Computed properties of AgSO (Cm)

This crystal was derived from AgSeO (P1) by replacing Se by S.

Method
VASP relaxed the cell in PBEsol, with PBE PAW potentials (O, S, Ag), a 520 eV cutoff, Gaussian smearing of 0.02 eV. That geometry also served for r2SCAN (GPAW) and MGGAC (VASP).

Computing times, on virtual CPUs of a shared AMD EPYC server
Method | k-points | One run
PBEsol (VASP) | 7×6×5 | not given
r2SCAN (GPAW) | 7×6×5 | 7.6 min on 8 CPUs
MGGAC (VASP) | 7×6×5 | not given
One run is the wall time to compute the 6-atom cell from scratch, at fixed geometry with those k-points, plus any analysis of its bands, orbitals and charges, which differs between methods.

An atom moved by 1.7 Å as the cell relaxed, so its bonds may not be those that it was built with. The cell's proportions changed by 97% as it relaxed. The formation energy's elemental references include the S8 molecule. Optical values are for the mean permittivity over polarisations, from direct transitions, broadened by 0.1 eV or more, and lack excitons, local fields and phonons. They have a k-mesh of their own (12×10×8), which can leave them a few per cent off. The onset of absorption is not the band gap. In tests on known crystals, it was typically 23% too low in PBEsol and 8% too low in r2SCAN. MGGAC is a meta-GGA whose exchange comes from a model hole and depends on the kinetic energy density alone.

Structure
data_AgSO
_symmetry_space_group_name_H-M 'Cm'
_symmetry_Int_Tables_number 8
_cell_length_a 6.468
_cell_length_b 6.142
_cell_length_c 6.382
_cell_angle_alpha 90
_cell_angle_beta 105.05
_cell_angle_gamma 90
loop_
_atom_site_label
_atom_site_fract_x
_atom_site_fract_y
_atom_site_fract_z
O1 0.054 0.2996 0.4314
S1 0.4421 0 0.3356
S2 0.4886 0 0.9504
Ag1 0.2035 0.247 0.8077

Stability
At 0 K, PBEsol finds no imaginary vibration at the zone centre.

Properties
Property | Method and value
Band gap (eV) | PBEsol gives 1.24, r2SCAN gives 1.47, MGGAC gives 1.60
Formation energy (eV/atom) | PBEsol gives −0.503
Volume per atom (Å³) | PBEsol gives 20.40
Onset of strong absorption (10 per μm), in eV | PBEsol gives 1.84
Reflectance at 589 nm (%) | PBEsol gives 26.0
Refractive index at 589 nm | PBEsol gives 2.89

In PBEsol the gap is indirect; the valence edge is mainly Ag d and S p; the conduction edge is mainly S p and O p. Local-orbital LDA in the program SIESTA has no result, as it relaxes the crystal to another structure. The machine-learned potential MACE-MPA-0 has no result, as it relaxes the parent to another structure.